Crystal record: VW3S7Se (P3m1)

This crystal was modelled from TaW3S7Se (P3m1; itself made from WS2 by substitution) by replacing Ta by V.

PBE+D3(BJ): plane-wave DFT (VASP), gave the structure
r2SCAN: meta-GGA DFT (GPAW), at the PBE+D3(BJ) geometry
LDA: plane-wave DFT (GPAW), at the PBE+D3(BJ) geometry

Computing times, on virtual CPUs of a shared server
Method | k-points | One run
PBE+D3(BJ) (VASP) | 11×11×1 | not given
LDA (GPAW) | 11×11×1 | 3.9 min on 6 CPUs
r2SCAN (GPAW) | 11×11×1 | 6 min on 8 CPUs
One run is the wall time to compute the 12-atom cell from scratch, at fixed geometry with those k-points, plus any analysis of its bands, orbitals and charges, which differs between methods.

The density of states is a broadened average over interpolated bands, and can be 20% or more from the value at the Fermi level itself. The formation energy's elemental references include the S8 molecule. The spins were started parallel, and another order may lie lower.

Property | Method and value
Formation energy (eV/atom) | PBE+D3(BJ) gives −0.920
Spin moment per atom (μB) | PBE+D3(BJ) gives 0.07, r2SCAN gives 0.08, LDA gives 0.04
Volume per atom (Å³) | PBE+D3(BJ) gives 17.50
Density of states within 0.4 eV of E_F (states/eV per atom) | PBE+D3(BJ) gives 0.15, r2SCAN gives 0.08, LDA gives 0.20

It has no band gap in PBE+D3(BJ), and the states at the Fermi level are mainly V d.

{"space_group": "P3m1 (No. 156)", "abc_angstrom": [3.164, 3.164, 24.216], "angles": [90, 90, 120], "sites": [["S", "1b", 0.3333, 0.6667, 0.3111], ["S", "1a", 0, 0, 0.0613], ["S", "1b", 0.3333, 0.6667, 0.4407], ["S", "1a", 0, 0, 0.191], ["S", "1b", 0.3333, 0.6667, 0.8114], ["S", "1a", 0, 0, 0.5593], ["S", "1b", 0.3333, 0.6667, 0.9412], ["Se", "1a", 0, 0, 0.6874], ["V", "1b", 0.3333, 0.6667, 0.6184], ["W", "1b", 0.3333, 0.6667, 0.1261], ["W", "1a", 0, 0, 0.3759], ["W", "1a", 0, 0, 0.8763]]}